Relaxed structures: CuRh2O4

In CuRh2O4, every Rh atom was replaced by Ni, Ga or In. Each began in the structure of CuRh2O4, and the atoms and the lattice relaxed within its symmetry.

CuNi2O4 (Fd-3m), relaxed in PBEsol (Quantum ESPRESSO):
{"group": "Fd-3m", "origin": 2, "cell": {"a": 8.081}, "sites": [["Cu", "8b", 0.125, 0.125, 0.625], ["Ni", "16c", 0, 0, 0], ["O", "32e", 0.0134, 0.0134, 0.2366]]}

CuIn2O4 (Fd-3m), relaxed in PBEsol (Quantum ESPRESSO):
{"group": "Fd-3m", "origin": 2, "cell": {"a": 8.896}, "sites": [["Cu", "8b", 0.125, 0.125, 0.625], ["In", "16c", 0, 0, 0], ["O", "32e", 0.0055, 0.0055, 0.2445]]}

CuGa2O4 (Fd-3m), held on the lattice of CuRh2O4, spin-polarized, relaxed in PBEsol (Quantum ESPRESSO):
{"group": "Fd-3m", "origin": 2, "cell": {"a": 8.475}, "sites": [["Cu", "8b", 0.125, 0.125, 0.625], ["Ga", "16c", 0, 0, 0], ["O", "32e", 0.0119, 0.0119, 0.2381]]}
